Relaxed structures: ScAl2GaO6

In ScAl2GaO6, one Al atom in 8 (site 2 of 2) was replaced by Zn, Ge or Sn. All runs used one cell of 40 atoms, in which the atoms and the lattice relaxed.

ScAl2GaO6 (R3), relaxed in r2SCAN (VASP):
{"group": "R3", "cell": {"a": 4.983, "c": 13.359}, "sites": [["Al", "3a", 0, 0, 0.1459], ["Al", "3a", 0, 0, 0.3514], ["Ga", "3a", 0, 0, 0.6476], ["O", "9b", 0.0042, 0.3254, 0.748], ["O", "9b", 0.0221, 0.7257, 0.2507], ["Sc", "3a", 0, 0, 0.8591]]}

Zn substituting for Al (site 2 of 2) in ScAl2GaO6 (R3), 1 in 8, spin-polarized, relaxed in r2SCAN (VASP):
{"group": "R3", "cell": {"a": 9.997, "c": 13.486}, "sites": [["Al", "3a", 0, 0, 0.3519], ["Al", "9b", 0.0003, 0.5007, 0.1458], ["Al", "9b", 0.0045, 0.5019, 0.3498], ["Ga", "3a", 0, 0, 0.646], ["Ga", "9b", 0.0029, 0.504, 0.6478], ["O", "9b", 0.0005, 0.3371, 0.7497], ["O", "9b", 0.0066, 0.8219, 0.0781], ["O", "9b", 0.0277, 0.1851, 0.5844], ["O", "9b", 0.0286, 0.6865, 0.5819], ["O", "9b", 0.1522, 0.0106, 0.2581], ["O", "9b", 0.1575, 0.4718, 0.5851], ["O", "9b", 0.1624, 0.1585, 0.747], ["O", "9b", 0.1654, 0.6692, 0.0834], ["Sc", "3a", 0, 0, 0.8565], ["Sc", "9b", 0.0031, 0.5007, 0.858], ["Zn", "3a", 0, 0, 0.1381]]}

Zn substituting for Al (site 2 of 2) in ScAl2GaO6 (R3), 1 in 8, spin-polarized, relaxed in PBEsol (VASP):
{"group": "R3", "cell": {"a": 10.001, "c": 13.479}, "sites": [["Al", "3a", 0, 0, 0.3519], ["Al", "9b", 0.0006, 0.5009, 0.1456], ["Al", "9b", 0.0045, 0.5018, 0.3502], ["Ga", "3a", 0, 0, 0.6454], ["Ga", "9b", 0.0029, 0.5041, 0.6471], ["O", "9b", 0.0007, 0.3376, 0.7501], ["O", "9b", 0.0072, 0.8217, 0.0785], ["O", "9b", 0.0268, 0.1851, 0.5842], ["O", "9b", 0.0278, 0.6867, 0.5819], ["O", "9b", 0.1523, 0.0102, 0.258], ["O", "9b", 0.1585, 0.4727, 0.5851], ["O", "9b", 0.1618, 0.158, 0.7474], ["O", "9b", 0.166, 0.6702, 0.0838], ["Sc", "3a", 0, 0, 0.8562], ["Sc", "9b", 0.0037, 0.5008, 0.8577], ["Zn", "3a", 0, 0, 0.1376]]}

Ge substituting for Al (site 2 of 2) in ScAl2GaO6 (R3), 1 in 8, spin-polarized, relaxed in r2SCAN (VASP):
{"group": "R3", "cell": {"a": 10.022, "c": 13.487}, "sites": [["Al", "3a", 0, 0, 0.3525], ["Al", "9b", 0.0047, 0.5015, 0.3495], ["Al", "9b", 0.1661, 0.8325, 0.4784], ["Ga", "3a", 0, 0, 0.6479], ["Ga", "9b", 0.1652, 0.8317, 0.9802], ["Ge", "3a", 0, 0, 0.1381], ["O", "9b", 0.0006, 0.3371, 0.7502], ["O", "9b", 0.0067, 0.8217, 0.0787], ["O", "9b", 0.0287, 0.6856, 0.582], ["O", "9b", 0.0299, 0.1849, 0.5846], ["O", "9b", 0.1507, 0.0067, 0.2567], ["O", "9b", 0.1578, 0.472, 0.586], ["O", "9b", 0.1621, 0.1585, 0.7472], ["O", "9b", 0.1655, 0.6695, 0.0826], ["Sc", "3a", 0, 0, 0.8577], ["Sc", "9b", 0.1672, 0.3363, 0.1919]]}

Ge substituting for Al (site 2 of 2) in ScAl2GaO6 (R3), 1 in 8, spin-polarized, relaxed in PBEsol (VASP):
{"group": "R3", "cell": {"a": 10.029, "c": 13.481}, "sites": [["Al", "3a", 0, 0, 0.3529], ["Al", "9b", 0.0045, 0.5015, 0.3498], ["Al", "9b", 0.1662, 0.8325, 0.4782], ["Ga", "3a", 0, 0, 0.6473], ["Ga", "9b", 0.1656, 0.8322, 0.9796], ["Ge", "3a", 0, 0, 0.1386], ["O", "9b", 0.001, 0.338, 0.7504], ["O", "9b", 0.0076, 0.8225, 0.0789], ["O", "9b", 0.0279, 0.6853, 0.5821], ["O", "9b", 0.0293, 0.185, 0.5845], ["O", "9b", 0.1505, 0.0055, 0.2567], ["O", "9b", 0.1586, 0.4726, 0.5857], ["O", "9b", 0.1613, 0.1582, 0.7475], ["O", "9b", 0.1658, 0.6703, 0.083], ["Sc", "3a", 0, 0, 0.8576], ["Sc", "9b", 0.1674, 0.3366, 0.1916]]}

Sn substituting for Al (site 2 of 2) in ScAl2GaO6 (R3), 1 in 8, spin-polarized, relaxed in r2SCAN (VASP):
{"group": "R3", "cell": {"a": 10.093, "c": 13.488}, "sites": [["Al", "3a", 0, 0, 0.3532], ["Al", "9b", 0.0081, 0.5038, 0.3497], ["Al", "9b", 0.1655, 0.8318, 0.4778], ["Ga", "3a", 0, 0, 0.6495], ["Ga", "9b", 0.1642, 0.8292, 0.9789], ["O", "9b", 0.0008, 0.3363, 0.7512], ["O", "9b", 0.0077, 0.8048, 0.0793], ["O", "9b", 0.0291, 0.6871, 0.5804], ["O", "9b", 0.0311, 0.1844, 0.5854], ["O", "9b", 0.1509, 0.0058, 0.2559], ["O", "9b", 0.1581, 0.4726, 0.5886], ["O", "9b", 0.1611, 0.1555, 0.7475], ["O", "9b", 0.1667, 0.1661, 0.4158], ["Sc", "3a", 0, 0, 0.8597], ["Sc", "9b", 0.1696, 0.3416, 0.192], ["Sn", "3a", 0, 0, 0.1306]]}

Sn substituting for Al (site 2 of 2) in ScAl2GaO6 (R3), 1 in 8, spin-polarized, relaxed in PBEsol (VASP):
{"group": "R3", "cell": {"a": 10.095, "c": 13.497}, "sites": [["Al", "3a", 0, 0, 0.3536], ["Al", "9b", 0.0079, 0.5035, 0.3498], ["Al", "9b", 0.1656, 0.8318, 0.4776], ["Ga", "3a", 0, 0, 0.6485], ["Ga", "9b", 0.1644, 0.8296, 0.9783], ["O", "9b", 0.0014, 0.3373, 0.7516], ["O", "9b", 0.0083, 0.8057, 0.0793], ["O", "9b", 0.0282, 0.6869, 0.5804], ["O", "9b", 0.0303, 0.1845, 0.5852], ["O", "9b", 0.151, 0.0045, 0.2566], ["O", "9b", 0.1593, 0.4736, 0.5883], ["O", "9b", 0.1604, 0.1553, 0.7476], ["O", "9b", 0.1675, 0.1658, 0.4164], ["Sc", "3a", 0, 0, 0.8587], ["Sc", "9b", 0.1694, 0.3414, 0.1916], ["Sn", "3a", 0, 0, 0.1311]]}
